Relaxed structures: MgLaRh4

One point defect at a time was put into MgLaRh4: Mg vacancy; Rh-on-Mg antisite; Rh-on-La antisite. The perfect cell has 24 atoms. Its lattice was held, and the atoms relaxed.

MgLaRh4 (F-43m), relaxed in AM05 (VASP):
{"group": "F-43m", "cell": {"a": 7.43}, "sites": [["La", "4a", 0, 0, 0], ["Mg", "4c", 0.25, 0.25, 0.25], ["Rh", "16e", 0.1245, 0.1245, 0.6244]]}

A neutral Mg vacancy in MgLaRh4 (F-43m), 24-atom cell, relaxed in r2SCAN (our DFT code):
{"group": "P-43m", "cell": {"a": 7.497}, "sites": [["La", "4e", 0.2226, 0.2226, 0.7774], ["Mg", "3c", 0, 0.5, 0.5], ["Rh", "4e", 0.3778, 0.3778, 0.3778], ["Rh", "12i", 0.1349, 0.1349, 0.3876]]}

A neutral Mg vacancy in MgLaRh4 (F-43m), 24-atom cell, relaxed in PBEsol (our DFT code):
{"group": "P-43m", "cell": {"a": 7.444}, "sites": [["La", "4e", 0.2249, 0.2249, 0.7751], ["Mg", "3c", 0, 0.5, 0.5], ["Rh", "4e", 0.3775, 0.3775, 0.3775], ["Rh", "12i", 0.1337, 0.1337, 0.3864]]}

A neutral Rh-on-Mg antisite in MgLaRh4 (F-43m), 24-atom cell, relaxed in r2SCAN (our DFT code):
24
Lattice="0 0 -7.497 0 -7.497 0 -7.497 0 0" pbc="T T T"
Rh -4.7 -6.548 -6.584
Rh -6.516 -4.74 -6.49
Rh -2.813 -0.944 -6.495
Rh -0.86 -2.896 -6.447
Mg -1.789 -5.6 -5.627
Mg -5.657 -1.968 -5.625
Rh -6.615 -6.554 -4.678
Rh -4.709 -4.641 -4.671
Rh -2.824 -2.823 -4.63
Rh -0.938 -0.936 -4.627
La -3.847 -7.408 -3.819
La -0.13 -3.629 -3.525
Rh -0.933 -6.595 -2.792
Rh -2.817 -4.735 -2.788
Rh -4.657 -2.822 -2.791
Rh -6.521 -0.942 -2.788
Rh -2.325 -1.432 -2.29
Mg -5.655 -5.599 -1.763
Rh -2.821 -6.597 -0.908
Rh -4.66 -0.935 -0.905
Rh -0.863 -4.775 -0.831
Rh -6.478 -2.897 -0.832
La -3.556 -3.629 -0.099
La -0.127 -0.202 -0.1

A neutral Rh-on-Mg antisite in MgLaRh4 (F-43m), 24-atom cell, relaxed in PBEsol (our DFT code):
24
Lattice="0 0 -7.4444 0 -7.4444 0 -7.4444 0 0" pbc="T T T"
Rh -2.76 -0.972 -6.578
Rh -4.645 -6.53 -6.492
Rh -0.884 -2.848 -6.457
Rh -6.473 -4.704 -6.444
Mg -1.835 -5.57 -5.577
Mg -5.607 -1.897 -5.577
Rh -6.522 -6.53 -4.617
Rh -4.646 -4.654 -4.617
Rh -2.816 -2.762 -4.615
Rh -0.969 -0.915 -4.617
La -3.744 -7.432 -3.715
La -0.084 -3.648 -3.602
Rh -0.968 -6.53 -2.787
Rh -4.646 -2.763 -2.786
Rh -2.76 -4.571 -2.731
Rh -6.606 -0.972 -2.732
Rh -2.113 -1.62 -2.082
Mg -5.606 -5.569 -1.805
Rh -2.815 -6.53 -0.939
Rh -0.884 -4.689 -0.855
Rh -6.487 -2.847 -0.855
Rh -4.646 -0.916 -0.939
La -3.631 -3.648 -0.055
La -0.084 -0.101 -0.055

A neutral Rh-on-La antisite in MgLaRh4 (F-43m), 24-atom cell, relaxed in r2SCAN (our DFT code):
{"group": "P-43m", "cell": {"a": 7.497}, "sites": [["La", "3c", 0, 0.5, 0.5], ["Mg", "4e", 0.2217, 0.2217, 0.2217], ["Rh", "1a", 0, 0, 0], ["Rh", "4e", 0.3767, 0.3767, 0.6233], ["Rh", "12i", 0.1185, 0.1185, 0.6383]]}

A neutral Rh-on-La antisite in MgLaRh4 (F-43m), 24-atom cell, relaxed in PBEsol (our DFT code):
{"group": "P-43m", "cell": {"a": 7.444}, "sites": [["La", "3c", 0, 0.5, 0.5], ["Mg", "4e", 0.2272, 0.2272, 0.2272], ["Rh", "1a", 0, 0, 0], ["Rh", "4e", 0.3763, 0.3763, 0.6237], ["Rh", "12i", 0.1186, 0.1186, 0.6379]]}

A neutral Rh-on-La antisite in MgLaRh4 (F-43m), 24-atom cell, relaxed in AM05 (VASP):
{"group": "P-43m", "cell": {"a": 7.43}, "sites": [["La", "3c", 0, 0.5, 0.5], ["Mg", "4e", 0.2288, 0.2288, 0.2288], ["Rh", "1a", 0, 0, 0], ["Rh", "4e", 0.3764, 0.3764, 0.6236], ["Rh", "12i", 0.1184, 0.1184, 0.6384]]}
